Relaxed structures: Rb2AsGeH

In Rb2AsGeH, every Rb atom was replaced by Na, K, Cs or Tl. Each began in the structure of Rb2AsGeH, and the atoms and the lattice relaxed within its symmetry.

Rb2AsGeH (P21/m), relaxed in r2SCAN+rVV10 (VASP):
{"group": "P2_1/m", "cell": {"a": 6.64, "b": 3.984, "c": 10.714, "beta": 100.78}, "sites": [["As", "2e", 0.1679, 0.75, 0.7931], ["Ge", "2e", 0.3185, 0.25, 0.6943], ["H", "2e", 0.4513, 0.75, 0.2181], ["Rb", "2e", 0.2072, 0.75, 0.414], ["Rb", "2e", 0.2834, 0.25, 0.0627]]}

Rb2AsGeH (P21/m), relaxed in rev-vdW-DF2 (VASP):
{"group": "P2_1/m", "cell": {"a": 6.683, "b": 4.028, "c": 10.709, "beta": 101.22}, "sites": [["As", "2e", 0.1674, 0.75, 0.7934], ["Ge", "2e", 0.3175, 0.25, 0.6921], ["H", "2e", 0.4492, 0.75, 0.219], ["Rb", "2e", 0.2072, 0.75, 0.4126], ["Rb", "2e", 0.2833, 0.25, 0.063]]}

Na2AsGeH (P21/m), relaxed in rev-vdW-DF2 (VASP):
{"group": "P2_1/m", "cell": {"a": 5.914, "b": 3.779, "c": 9.335, "beta": 103.73}, "sites": [["As", "2e", 0.1591, 0.75, 0.8061], ["Ge", "2e", 0.3191, 0.25, 0.6796], ["H", "2e", 0.4074, 0.75, 0.2209], ["Na", "2e", 0.2046, 0.75, 0.406], ["Na", "2e", 0.2938, 0.25, 0.07]]}

K2AsGeH (P21/m), relaxed in rev-vdW-DF2 (VASP):
{"group": "P2_1/m", "cell": {"a": 6.445, "b": 3.966, "c": 10.257, "beta": 101.98}, "sites": [["As", "2e", 0.1643, 0.75, 0.7953], ["Ge", "2e", 0.3208, 0.25, 0.6893], ["H", "2e", 0.4353, 0.75, 0.217], ["K", "2e", 0.2057, 0.75, 0.4122], ["K", "2e", 0.2857, 0.25, 0.0639]]}

Cs2AsGeH (P21/m), relaxed in rev-vdW-DF2 (VASP):
{"group": "P2_1/m", "cell": {"a": 6.932, "b": 4.089, "c": 11.185, "beta": 100.32}, "sites": [["As", "2e", 0.171, 0.75, 0.7911], ["Cs", "2e", 0.2093, 0.75, 0.4126], ["Cs", "2e", 0.2814, 0.25, 0.0614], ["Ge", "2e", 0.3151, 0.25, 0.6945], ["H", "2e", 0.4637, 0.75, 0.2198]]}

Tl2AsGeH (P21/m), unstable to distortion according to a learned potential, relaxed in rev-vdW-DF2 (VASP):
{"group": "P2_1/m", "cell": {"a": 5.996, "b": 3.755, "c": 10.613, "beta": 95.3}, "sites": [["As", "2e", 0.1024, 0.75, 0.7723], ["Ge", "2e", 0.3405, 0.25, 0.7032], ["H", "2e", 0.4538, 0.75, 0.1842], ["Tl", "2e", 0.2218, 0.75, 0.4389], ["Tl", "2e", 0.2616, 0.25, 0.0229]]}

K2AsGeH (P21/m), held on the lattice of Rb2AsGeH, relaxed in r2SCAN+rVV10 (VASP):
{"group": "P2_1/m", "cell": {"a": 6.641, "b": 3.987, "c": 10.708, "beta": 100.78}, "sites": [["As", "2e", 0.1695, 0.75, 0.7985], ["Ge", "2e", 0.3143, 0.25, 0.6935], ["H", "2e", 0.4488, 0.75, 0.2241], ["K", "2e", 0.2028, 0.75, 0.4106], ["K", "2e", 0.2888, 0.25, 0.0658]]}

K2AsGeH (P21/m), held on the lattice of Rb2AsGeH, relaxed in rev-vdW-DF2 (VASP):
{"group": "P2_1/m", "cell": {"a": 6.682, "b": 4.032, "c": 10.699, "beta": 101.19}, "sites": [["As", "2e", 0.1686, 0.75, 0.798], ["Ge", "2e", 0.3149, 0.25, 0.6915], ["H", "2e", 0.4458, 0.75, 0.2238], ["K", "2e", 0.2026, 0.75, 0.4093], ["K", "2e", 0.2889, 0.25, 0.0656]]}
